Relaxed structures: Sn4S5Se3

Biaxial strain was applied to a sheet of Sn4S5Se3 in its plane. Positive strain is tensile. Only the atoms relaxed in the strained cells.

A sheet of Sn4S5Se3, relaxed in PBEsol (GPAW):
12
Lattice="3.7031 0 0 0 12.7929 0 0 0 16.2491" pbc="T T F"
Se 1.852 5.322 6.419
S 0 2.064 6.682
S 0 8.592 6.653
S 1.852 11.735 6.747
Sn 0 6.412 8.037
Sn 1.852 3.206 8.088
Sn 1.852 9.577 8.153
Sn 0 12.788 8.208
S 0 4.318 9.51
S 1.852 7.403 9.524
Se 1.852 1.132 9.791
Se 0 10.606 9.798

A sheet of Sn4S5Se3, +1.2% biaxial strain in its plane, relaxed in PBEsol (GPAW):
12
Lattice="3.7476 0 0 0 12.9464 0 0 0 16.2491" pbc="T T F"
Se 1.874 5.387 6.441
S 0 2.094 6.695
S 0 8.69 6.671
S 1.874 11.873 6.756
Sn 0 6.489 8.045
Sn 1.874 3.244 8.091
Sn 1.874 9.691 8.151
Sn 0 12.942 8.198
S 0 4.367 9.499
S 1.874 7.496 9.513
Se 1.874 1.14 9.771
Se 0 10.738 9.778

A sheet of Sn4S5Se3, +2.4% biaxial strain in its plane, relaxed in PBEsol (GPAW):
12
Lattice="3.7921 0 0 0 13.0999 0 0 0 16.2491" pbc="T T F"
Se 1.896 5.452 6.461
S 0 2.123 6.71
S 0 8.789 6.689
S 1.896 12.012 6.767
Sn 1.896 3.283 8.093
Sn 0 6.566 8.051
Sn 1.896 9.805 8.151
Sn 0 13.096 8.19
S 0 4.417 9.487
S 1.896 7.588 9.501
Se 1.896 1.15 9.751
Se 0 10.868 9.759

A sheet of Sn4S5Se3, +4.8% biaxial strain in its plane, relaxed in PBEsol (GPAW):
12
Lattice="3.8809 0 0 0 13.4069 0 0 0 16.2491" pbc="T T F"
Se 1.94 5.581 6.498
S 0 2.18 6.741
S 0 8.988 6.725
S 1.94 12.291 6.794
Sn 1.94 3.36 8.096
Sn 0 6.72 8.06
Sn 1.94 10.033 8.151
Sn 0 13.405 8.179
S 0 4.519 9.458
S 1.94 7.77 9.471
Se 1.94 1.171 9.714
Se 0 11.128 9.722
